Tl2ZnI2Cl2 (P21)

This crystal was built from Tl2ZnBr4 (P21; itself made from Tl2ZnI4 by substitution) by replacing Br by I, then replacing 50% of the I by Cl in an ordered pattern.

Method
PBE: plane-wave DFT (GPAW), gave the structure
PBE0: hybrid DFT (VASP), at the PBE geometry
PET-OMAD-S: machine-learned potential, relaxed for itself

Computing times, on virtual CPUs of a shared server
Method | k-points | One run
PBE (GPAW) | 4×3×3 | 4.7 min on 8 CPUs
SCAN (VASP) | 4×3×3 | not given
PBE0 (VASP) | 2×2×2 | not given
PET-OMAD-S | n/a | under 1 s on 1 CPU
One run is the wall time to compute the 14-atom cell from scratch, at fixed geometry with those k-points, plus any analysis of its bands, orbitals and charges, which differs between methods.

The PBE0 k-mesh misses a band edge, which was reached by a step of 0.14 eV along the PBE bands. Spin-orbit coupling is left out of the properties listed below, though the crystal holds I and Tl. The formation energy's elemental references include the I2 molecule.

Properties
Property | Method and value
Band gap (eV) | PBE gives 3.37, PBE0 gives 4.98
Formation energy (eV/atom) | PBE gives −0.949, PET-OMAD-S gives −0.897
Volume per atom (Å³) | PBE gives 37.41, PET-OMAD-S gives 32.92
Bulk modulus (GPa) | PET-OMAD-S gives 13

In PBE the gap is indirect; the valence edge is mainly I p and Tl s.

Stability
At 0 K, local-orbital AM05 in the program SIESTA finds no imaginary vibration at the zone centre. Its PBE energy of mixing from Tl2ZnI4 and Tl2ZnCl4 in the P21 structure is +5 meV/atom.

Structure
The crystal is monoclinic (P21). Its primitive cell in extended XYZ format, in Å:
14
Lattice="7.2918 0 -0.2243 0 8.0327 0 -3.042 0 9.035" pbc="T T T"
Zn -0.874 0.202 7.108
Zn 5.124 4.219 1.703
I 4.866 2.183 6.012
I -0.616 6.199 2.798
I 1.613 4.651 8.176
I 2.637 0.634 0.635
Cl -2.12 6.34 6.823
Cl 6.37 2.324 1.988
Cl 3.164 4.321 2.887
Cl 1.086 0.305 5.924
Tl 3.702 7.289 3.957
Tl 0.548 3.273 4.854
Tl 2.919 0.017 8.626
Tl 1.331 4.034 0.185